MgLaLuSe4 (I4mm)

This crystal was built from MgLaLuO4 (I4mm; itself made from MgLa2O4 by substitution) by replacing O by Se.

The geometry is from PBEsol (VASP, 520 eV cutoff) under symmetry constraints. Single-point runs followed with the hybrid HSE06@PBE (GPAW). Values from the machine-learned potential MACE-MPA-0 follow a separate relaxation.

Computing times, on virtual CPUs of a shared server
Method | k-points | One run
PBEsol (VASP) | 6×6×6 | not given
r2SCAN+rVV10 (VASP) | 6×6×6 | not given
HSE06@PBE (GPAW) | 3×3×3 | 3.8 min on 4 CPUs
MACE-MPA-0 | n/a | under 1 s on 1 CPU
One run is the wall time to compute the 7-atom cell from scratch, at fixed geometry with those k-points, plus any analysis of its bands, orbitals and charges, which differs between methods.

A machine-learned potential finds that this structure, once disturbed, distorts and gains at least 242 meV per atom. The HSE06@PBE k-mesh misses a band edge, which was reached by a step of 0.32 eV along the PBEsol bands.

data_MgLaLuSe4
_symmetry_space_group_name_H-M 'I4mm'
_symmetry_Int_Tables_number 107
_cell_length_a 4.826
_cell_length_b 4.826
_cell_length_c 14.87
_cell_angle_alpha 90
_cell_angle_beta 90
_cell_angle_gamma 90
loop_
_atom_site_label
_atom_site_fract_x
_atom_site_fract_y
_atom_site_fract_z
Se1 0 0.5 0.4871
Se2 0 0 0.1888
Se3 0 0 0.8194
Mg1 0 0 0.0146
La1 0 0 0.6322
Lu1 0 0 0.3709

Lu has 5 Se at 2.71 to 2.97 Å; Mg has 6 Se at 2.45 to 2.90 Å.

Property | Method and value
Band gap (eV) | PBEsol gives 1.01, HSE06@PBE gives 2.12
Formation energy (eV/atom) | PBEsol gives −1.398, MACE-MPA-0 gives −1.399
Volume per atom (Å³) | PBEsol gives 24.73, MACE-MPA-0 gives 26.09
Harmonic-mean electron mass (m_e) | PBEsol gives 0.544
Harmonic-mean hole mass (m_e) | PBEsol gives 0.58

In PBEsol the gap is indirect; the valence edge is mainly Se p.

At 0 K, MACE-MPA-0 finds it unstable, with imaginary vibration at the zone centre (down to 78i cm⁻¹).